Computed properties of LaFePtGa2 (I-4m2)

LaFePtGa2 was built from LaFePtSi2 (I-4m2; itself made from LaIr2Si2 by substitution) by replacing Si by Ga.

Structure relaxed by PBE in the program VASP. Relaxed separately: the machine-learned potential MACE-MPA-0.

Computing times, on virtual CPUs of a shared server
Method | k-points | One run
PBE (VASP) | 9×9×9 | 2.3 min on 8 CPUs
MACE-MPA-0 | n/a | under 1 s on 1 CPU
One run is the wall time to compute the 5-atom cell from scratch, at fixed geometry with those k-points, plus any analysis of its bands, orbitals and charges, which differs between methods.

The density of states is a broadened average over interpolated bands, and can be 20% or more from the value at the Fermi level itself. The spins were started parallel, and another order may lie lower.

The crystal is tetragonal (I-4m2). Its primitive cell in JSON:
{"lattice_angstrom": [[0.0, -4.2542, 0.0], [-4.2542, 0.0, 0.0], [2.1271, -2.1271, -5.3179]], "species": ["Ga", "Ga", "Fe", "La", "Pt"], "fractional": [[0.6241, 0.3759, 0.7517], [0.3759, 0.6241, 0.2483], [0.75, 0.75, 0.5], [0.0, 0.0, 0.0], [0.25, 0.25, 0.5]]}

Property | PBE | MACE-MPA-0
Formation energy (eV/atom) | −0.578 | −0.599
Spin moment per atom (μB) | 0.47 | n/a
Volume per atom (Å³) | 19.25 | 19.13
Bulk modulus (GPa) | n/a | 79
Density of states at E_F (states/eV per atom) | 1.03 | n/a

It has no band gap in PBE, and the states at the Fermi level are mainly Fe d.

At 0 K, MACE-MPA-0 finds it unstable, with imaginary vibration in a supercell of 40 atoms (down to 35i cm⁻¹).